Tb3Co2Ge3 (Cmcm)

The starting structure is Materials Project mp-1188989.

Method
VASP relaxed the atoms and the lattice in PBE, with PBE PAW potentials (Co, Ge_d, Tb_3), a 520 eV cutoff, Gaussian smearing of 0.1 eV and 7×7×2 k-points along the computed cell's own vectors. The spins are collinear and spin–orbit coupling is left out, so no moment has an orbital part. An atom's moment is the part within a sphere round it, so the atoms' moments needn't add up to the cell's.

Computing times, on virtual CPUs of a shared Intel Xeon server
Method | k-points | Work | Runs | Total CPU time
PBE (VASP) | 7×7×2 | 1 cell of 16 atoms, relaxed | 6 | 10 h
A total includes any relaxation, mostly from another method's geometry, and further runs for band edges, spin states, other properties or references, whose cells and meshes can differ.

The 4f electrons of Tb are frozen in the core, as in Tb³⁺, so no computed moment includes theirs. By Hund's rules the free ion has 9 μB, from spin and orbit together, and a crystal's field can lower that. The PBE formation energy is against the pure elements, each relaxed by the same method, and has no fitted corrections. In a test on known compounds, such values lay typically 0.05 eV per atom from measured enthalpies, and over 0.18 in one case of ten. It doesn't show whether the crystal is stable against other compounds.

Results
Property | Method and value
Net spin moment of the 16-atom cell, without the 4f electrons of Tb | PBE gives 0.00 μB
Formation energy | PBE gives −0.708 eV/atom
Volume | PBE gives 19.29 Å³ per atom

In PBE the state given has no atom with a moment of 0.1 μB or more, and no gap or one of under 0.1 eV. Its spins started with sizes of 2.5 μB on Co. The crystal was first relaxed from a start with parallel spins, and two other patterns of signs were then tried at that geometry. Both ended with much the same moments as the first. An order that wasn't tried may lie lower. The relaxation kept the symmetry of the atoms and their starting spins. Any distortions of under 0.02 Å were then averaged out.

Structure
The crystal is orthorhombic, Cmcm (No. 63), with a = 4.176 Å, b = 10.505 Å, c = 14.071 Å. These and the sites are of the conventional cell, and the computed one has 16 atoms.

Element | Site | Position | Spin moment in PBE, without the 4f electrons of Tb (μB)
Co | 8f | 0, 0.2929, 0.0977 | 0.00
Ge | 4c | 0, 0.1627, 1/4 | 0.00
Ge | 8f | 0, 0.1317, 0.5391 | 0.00
Tb | 8f | 0, 0.5817, 0.1091 | 0.00
Tb | 4c | 0, 0.1406, 3/4 | 0.00